Relaxed structures: Y2TiInN

The amount of V in Y2TiInN was varied, by putting it in place of one Ti atom in cells of 30 and 20 atoms. In each cell the atoms and the lattice relaxed.

Y2TiInN (P4/mmm), spin-polarized, relaxed in PBEsol:
{"group": "P4/mmm", "cell": {"a": 4.818, "c": 4.141}, "sites": [["In", "1c", 0.5, 0.5, 0], ["N", "1b", 0, 0, 0.5], ["Ti", "1a", 0, 0, 0], ["Y", "2e", 0, 0.5, 0.5]]}

Y2TiInN (P4/mmm), spin-polarized, relaxed in r2SCAN+D3(BJ):
{"group": "P4/mmm", "cell": {"a": 4.888, "c": 4.134}, "sites": [["In", "1c", 0.5, 0.5, 0], ["N", "1b", 0, 0, 0.5], ["Ti", "1a", 0, 0, 0], ["Y", "2e", 0, 0.5, 0.5]]}

V substituting for Ti in Y2TiInN (P4/mmm), 16.7% V, spin-polarized, relaxed in r2SCAN:
{"group": "I4/mmm", "cell": {"a": 6.953, "c": 24.81}, "sites": [["In", "4c", 0, 0.5, 0], ["In", "8g", 0, 0.5, 0.1666], ["N", "4e", 0, 0, 0.0845], ["N", "4e", 0, 0, 0.25], ["N", "4e", 0, 0, 0.4169], ["Ti", "2b", 0, 0, 0.5], ["Ti", "4e", 0, 0, 0.1661], ["Ti", "4e", 0, 0, 0.3334], ["V", "2a", 0, 0, 0], ["Y", "8f", 0.25, 0.25, 0.25], ["Y", "16m", 0.2494, 0.2494, 0.0826]]}

V substituting for Ti in Y2TiInN (P4/mmm), 16.7% V, spin-polarized, relaxed in PBEsol:
{"group": "I4/mmm", "cell": {"a": 6.832, "c": 24.62}, "sites": [["In", "4c", 0, 0.5, 0], ["In", "8g", 0, 0.5, 0.1662], ["N", "4e", 0, 0, 0.0819], ["N", "4e", 0, 0, 0.2495], ["N", "4e", 0, 0, 0.4165], ["Ti", "2b", 0, 0, 0.5], ["Ti", "4e", 0, 0, 0.1656], ["Ti", "4e", 0, 0, 0.3333], ["V", "2a", 0, 0, 0], ["Y", "8f", 0.25, 0.25, 0.25], ["Y", "16m", 0.2492, 0.2492, 0.082]]}

V substituting for Ti in Y2TiInN (P4/mmm), 16.7% V, spin-polarized, relaxed in r2SCAN+D3(BJ):
{"group": "I4/mmm", "cell": {"a": 6.912, "c": 24.724}, "sites": [["In", "4c", 0, 0.5, 0], ["In", "8g", 0, 0.5, 0.1664], ["N", "4e", 0, 0, 0.0843], ["N", "4e", 0, 0, 0.25], ["N", "4e", 0, 0, 0.4168], ["Ti", "2b", 0, 0, 0.5], ["Ti", "4e", 0, 0, 0.166], ["Ti", "4e", 0, 0, 0.3334], ["V", "2a", 0, 0, 0], ["Y", "8f", 0.25, 0.25, 0.25], ["Y", "16m", 0.2494, 0.2494, 0.0826]]}

V substituting for Ti in Y2TiInN (P4/mmm), 25% V, spin-polarized, relaxed in r2SCAN:
{"group": "I4/mmm", "cell": {"a": 9.829, "c": 8.254}, "sites": [["In", "8h", 0.2481, 0.2481, 0.5], ["N", "4d", 0, 0.5, 0.25], ["N", "4e", 0, 0, 0.2529], ["Ti", "2b", 0, 0, 0.5], ["Ti", "4c", 0, 0.5, 0], ["V", "2a", 0, 0, 0], ["Y", "16n", 0, 0.2492, 0.2468]]}

V substituting for Ti in Y2TiInN (P4/mmm), 25% V, spin-polarized, relaxed in PBEsol:
{"group": "I4/mmm", "cell": {"a": 9.667, "c": 8.179}, "sites": [["In", "8h", 0.245, 0.245, 0.5], ["N", "4d", 0, 0.5, 0.25], ["N", "4e", 0, 0, 0.2464], ["Ti", "2b", 0, 0, 0.5], ["Ti", "4c", 0, 0.5, 0], ["V", "2a", 0, 0, 0], ["Y", "16n", 0, 0.249, 0.2442]]}

V substituting for Ti in Y2TiInN (P4/mmm), 25% V, spin-polarized, relaxed in r2SCAN+D3(BJ):
{"group": "I4/mmm", "cell": {"a": 9.771, "c": 8.226}, "sites": [["In", "8h", 0.2481, 0.2481, 0.5], ["N", "4d", 0, 0.5, 0.25], ["N", "4e", 0, 0, 0.2526], ["Ti", "2b", 0, 0, 0.5], ["Ti", "4c", 0, 0.5, 0], ["V", "2a", 0, 0, 0], ["Y", "16n", 0, 0.2492, 0.2467]]}
